Computed properties of CoAu2Cu (C2/m)

The starting structure is that of PdAu (R-3m), with Pd replaced by equal parts of Co and Cu in one ordered arrangement.

How was it computed?
Structure relaxed by PBEsol in the program GPAW. Relaxed separately: the machine-learned potential PET-OMat-S.

Computing times, on virtual CPUs of a shared server
Method | k-points | One run
PBEsol (GPAW) | 13×13×7 | 4.4 min on 8 CPUs
PET-OMat-S | n/a | under 1 s on 1 CPU
One run is the wall time to compute the 4-atom cell from scratch, at fixed geometry with those k-points, plus any analysis of its bands, orbitals and charges, which differs between methods.

A machine-learned potential finds that this structure, once disturbed, distorts and gains at least 8 meV per atom. The density of states is a broadened average over interpolated bands, and can be 20% or more from the value at the Fermi level itself. The Fermi velocity is from interpolated bands, which at times puts it 10 to 20% too low. Bulk CoAu2Cu was computed with parallel spins. At its relaxed geometry under PBEsol, one antiparallel start ends about 140 meV per magnetic atom higher, and no other order was tried. The k-mesh alone can make changes of about 3% in the density of states, so its trend here is hardly resolved.

Where are the atoms?
The crystal is monoclinic (C2/m). Its primitive cell in POSCAR format:
CoAu2Cu
1.0
4.3393 -1.3784 -0.0013
4.3393 1.3784 -0.0013
-0.8488 0 4.8532
Co Cu Au
1 1 2
Direct
0.5 0.5 0
0 0 0.5
0.7516 0.7516 0.7517
0.2484 0.2484 0.2483

What does the calculation predict?
Property | PBEsol | PET-OMat-S
Formation energy (eV/atom) | 0.233 | 0.202
Spin moment per atom (μB) | 0.44 | n/a
Volume per atom (Å³) | 14.51 | 15.04
Bulk modulus (GPa) | n/a | 138
Density of states at E_F (states/eV per atom) | 1.01 | n/a
Mean Fermi velocity (10⁵ m/s) | 2.6 | n/a

It has no band gap in PBEsol, and the states at the Fermi level are mainly Co d.

What is known of its stability?
At 0 K, PET-OMat-S finds it unstable, with imaginary vibration in a supercell of 32 atoms (down to 52i cm⁻¹). In PBEsol it is unstable against its elements.